Tetragonal LiZnSb from first principles

This crystal was modelled from NaZnSb (P4/nmm) by replacing Na by Li.

Method
Structure relaxed by r2SCAN in the program VASP. Relaxed separately: PBE (VASP) and the machine-learned potential PET-OMAD-S.

Computing times, on virtual CPUs of a shared server
Method | k-points | One run
r2SCAN (VASP) | 8×8×5 | not given
r2SCAN (GPAW) | 8×8×5 | 5.2 min on 8 CPUs
PBE (VASP) | 8×8×5 | not given
rSCAN (VASP) | 8×8×5 | not given
PET-OMAD-S | n/a | under 1 s on 1 CPU
One run is the wall time to compute the 6-atom cell from scratch, at fixed geometry with those k-points, plus any analysis of its bands, orbitals and charges, which differs between methods.

The density of states is a broadened average over interpolated bands, and can be 20% or more from the value at the Fermi level itself. The orbitals' densities at the program's own Fermi level add up to more than the r2SCAN density of states. Two such values in three are over 10% too low, and some by half.

Structure
The crystal is tetragonal, P4/nmm (No. 129, origin choice 1), with a = 4.280 Å, c = 6.830 Å. Its sites are Li 2c (0, 1/2, 0.330); Zn 2a (0, 0, 0); Sb 2c (1/2, 0, 0.252).

Stability
At 0 K, PBE finds a vibration that is very soft or unstable.

Properties
Formation energy (eV/atom): r2SCAN gives −0.399, PBE gives −0.319, PET-OMAD-S gives −0.324
Volume per atom (Å³): r2SCAN gives 20.85, PBE gives 21.14, PET-OMAD-S gives 20.24
Density of states at E_F (states/eV per atom): r2SCAN gives 0.05, PBE gives 0.08

It has no band gap in r2SCAN, and the states at the Fermi level are mainly Sb p and Zn s.

Experiment
A sample of this composition has been made, with a cell that fits P63mc (Toberer et al., 2009).